Tetragonal LaScRh2Te2 from first principles

LaScRh2Te2 was modelled from ScRhTe (F-43m) by replacing 50% of the Sc by Y in an ordered pattern, then replacing Y by La.

Method
The geometry is from r2SCAN (VASP, 500 eV cutoff) under symmetry constraints. Single-point runs followed with G0W0@HSE06 (VASP). Values from PBEsol (VASP) follow a separate relaxation.

Computing times, on virtual CPUs of a shared Intel Xeon server
Method | k-points | One run
r2SCAN (VASP) | 8×8×6 | not given
PBEsol (VASP) | 8×8×6 | not given
SCAN+rVV10 (VASP) | 8×8×6 | not given
HSE06 (VASP) | 8×8×6 | not given
SCAN0 (VASP) | 4×4×3 | not given
G0W0@HSE06 (VASP) | 4×4×3 | not given
evGW@r2SCAN (VASP) | 3×3×2 | not given
RPA@r2SCAN (VASP) | n/a | not given
PBEsol+DMFT (w2dynamics) | 8×8×6 | 5.6 min on 8 CPUs
One run is the wall time to compute the 6-atom cell from scratch, at fixed geometry with those k-points, plus any analysis of its bands, orbitals and charges, which differs between methods. HSE06 (VASP) takes its exact exchange from every second k-point along each axis. Semilocal runs correct the energies, forces and stresses of SCAN0 (VASP) for a coarse k-mesh, and a single run's time leaves them out. The RPA's time for a cell covers about twenty starts of its program, on the primitive cell and several k-meshes, which count as one run. DMFT's k-points and times are for primitive cells, which can have fewer atoms, and one run covers its bands and all the iterations of its loop.

The G0W0@HSE06 gap is rough, as its basis and k-mesh aren't fully converged. Spin-orbit coupling is left out of the properties listed below, though the crystal holds Te.

Structure
data_LaScRh2Te2
_symmetry_space_group_name_H-M 'P-4m2'
_symmetry_Int_Tables_number 115
_cell_length_a 4.616
_cell_length_b 4.616
_cell_length_c 6.543
_cell_angle_alpha 90
_cell_angle_beta 90
_cell_angle_gamma 90
loop_
_atom_site_label
_atom_site_fract_x
_atom_site_fract_y
_atom_site_fract_z
Sc1 0 0 0
La1 0.5 0.5 0.5
Rh1 0 0.5 0.2246
Te1 0 0 0.5
Te2 0.5 0.5 0

Properties
Band gap (eV): r2SCAN gives 0.65, G0W0@HSE06 gives 0.88, PBEsol gives 0.56
Formation energy (eV/atom): r2SCAN gives −1.198, PBEsol gives −1.071
Volume per atom (Å³): r2SCAN gives 23.23, PBEsol gives 22.51
Harmonic-mean electron mass (m_e): r2SCAN gives 0.479, PBEsol gives 0.442

In r2SCAN the gap is indirect; the conduction edge is mainly Rh d and La d. evGW@r2SCAN tends to overestimate gaps. The self-consistent evGW@r2SCAN in the program VASP gives a band gap of 0.75 eV. SCAN0 typically makes a semiconductor's gap 0.7 eV too wide. The hybrid SCAN0 in the program VASP disagrees on the band gap, giving 1.55 eV. Dynamical mean-field theory (PBEsol+DMFT in w2dynamics; U = 4.5 eV and J = 0.67 eV on Rh d; a static U of 2 eV on Te p; no 4f states) describes the paramagnet at 600 K. Such results depend on U and J, and a gap is typically 0.6 eV off. The paramagnet is an insulator, whose states are 45% Rh d just below the gap and 24% just above. It has a gap of about 0.5 eV and no large unscreened d moment.

Stability
At 0 K, the machine-learned potential PET-OMat-S finds no imaginary vibration in a supercell of 48 atoms. The RPA's numerical error is about 5 meV per atom in a crystal with a clear gap and 15 in one without, or at times three times that, so it doesn't resolve smaller differences. In RPA@r2SCAN (VASP), at the r2SCAN geometry, this crystal's formation energy from the elements is −1.114 eV/atom.